Crystal record: Nb4ZrC3 (P63/mmc)

This crystal was derived from Nb4AlC3 (P63/mmc) by replacing Al by Zr.

We optimised the atoms and lattice with plane-wave r2SCAN in VASP, keeping the symmetry. We then ran rev-vdW-DF2 (VASP) on the result. For comparison we relaxed it with PBEsol (GPAW) and the machine-learned potential MACE-MPA-0.

Computing times, on virtual CPUs of a shared AMD EPYC server
Method | k-points | One run
r2SCAN (VASP) | 12×12×2 | not given
r2SCAN (GPAW) | 12×12×2 | 6.9 min on 8 CPUs
PBEsol (GPAW) | 12×12×2 | 3.9 min on 8 CPUs
rev-vdW-DF2 (VASP) | 12×12×2 | not given
OFR2 (VASP) | 12×12×2 | not given
MACE-MPA-0 | n/a | under 1 s on 1 CPU
One run is the wall time to compute the 16-atom cell from scratch, at fixed geometry with those k-points, plus any analysis of its bands, orbitals and charges, which differs between methods.

The formation energy's elemental references include diamond-cubic C. The density of states is a broadened average over interpolated bands, and can be 20% or more from the value at the Fermi level itself.

data_Nb4ZrC3
_symmetry_space_group_name_H-M 'P63/mmc'
_symmetry_Int_Tables_number 194
_cell_length_a 3.151
_cell_length_b 3.151
_cell_length_c 25.737
_cell_angle_alpha 90
_cell_angle_beta 90
_cell_angle_gamma 120
loop_
_atom_site_label
_atom_site_fract_x
_atom_site_fract_y
_atom_site_fract_z
C1 0 0 0
C2 0.6667 0.3333 0.1023
Zr1 0.3333 0.6667 0.25
Nb1 0 0 0.1485
Nb2 0.3333 0.6667 0.0516

Formation energy (eV/atom): r2SCAN gives −0.586, PBEsol gives −0.543, MACE-MPA-0 gives −0.487
Volume per atom (Å³): r2SCAN gives 13.83, PBEsol gives 13.46, MACE-MPA-0 gives 13.84
Bulk modulus (GPa): MACE-MPA-0 gives 222
Density of states within 0.4 eV of E_F (states/eV per atom): r2SCAN gives 0.52, PBEsol gives 0.55, rev-vdW-DF2 gives 0.57

It has no band gap in r2SCAN, and the states at the Fermi level are mainly Nb d and Zr d.

At 0 K, MACE-MPA-0 finds no imaginary vibration in a supercell of 64 atoms.